Zr4Ru (I4/m)

The starting structure is a calculated one from the Alexandria database (agm003195105).

Method
Our DFT code relaxed the cell in r2SCAN, with our DFT code's soft PAW datasets, plane waves to 500 eV, Gaussian smearing of 0.1 eV. That geometry also served for the hybrid HSE06 (our DFT code). A copy was also relaxed with PBEsol (our DFT code) and the machine-learned potential PET-OMAD-S.

Computing times, on virtual CPUs of a shared AMD EPYC server
Method | k-points | One run
r2SCAN (our DFT code) | 12×12×12 | 88 s on 1 CPU
r2SCAN (VASP) | 12×12×12 | not given
PBEsol (our DFT code) | 12×12×12 | 68 s on 1 CPU
r2SCAN+SOC (our DFT code) | 12×12×12 | 2.2 min on 2 CPUs
v2-sregTM (VASP) | 12×12×12 | not given
HSE06 (our DFT code) | 11×11×11 | 42 s on 16 CPUs
HSEsol (our DFT code) | 11×11×11 | 47 s on 16 CPUs
PET-OMAD-S | n/a | under 1 s on 1 CPU
One run is the wall time to compute the 5-atom cell from scratch, at fixed geometry with those k-points, plus any analysis of its bands, orbitals and charges, which differs between methods.

HSE06 tends to make a metal's bands too wide and its moments too large, so a GGA is often nearer to measurement. The density of states is a broadened average over interpolated bands, and can be 20% or more from the value at the Fermi level itself.

Structure
The crystal is tetragonal (I4/m). Its primitive cell in POSCAR format:
Zr4Ru
1.0
-3.9549 3.9549 1.6558
3.9549 -3.9549 1.6558
3.9549 3.9549 -1.6558
Zr Ru
4 1
Direct
0.2238 0.4146 0.6384
0.7762 0.5854 0.3616
0.5854 0.2238 0.8092
0.4146 0.7762 0.1908
0 0 0

Properties
Property | r2SCAN | HSE06 | PBEsol | PET-OMAD-S
Formation energy (eV/atom) | −0.279 | n/a | −0.259 | −0.268
Volume per atom (Å³) | 20.72 | n/a | 19.93 | 19.95
Bulk modulus (GPa) | n/a | n/a | 120 | 103
Density of states at E_F (states/eV per atom) | 1.05 | 0.87 | 1.08 | n/a
Shear modulus (GPa) | n/a | n/a | 49 | 40
Debye temperature from elasticity (K) | n/a | n/a | 308 | 280
Highest phonon at Γ (cm⁻¹) | n/a | n/a | 212 | 207

It has no band gap in r2SCAN, and the states at the Fermi level are mainly Zr d. It has none in HSE06 or HSEsol either.

Stability
At 0 K, PBEsol finds no imaginary vibration at the zone centre.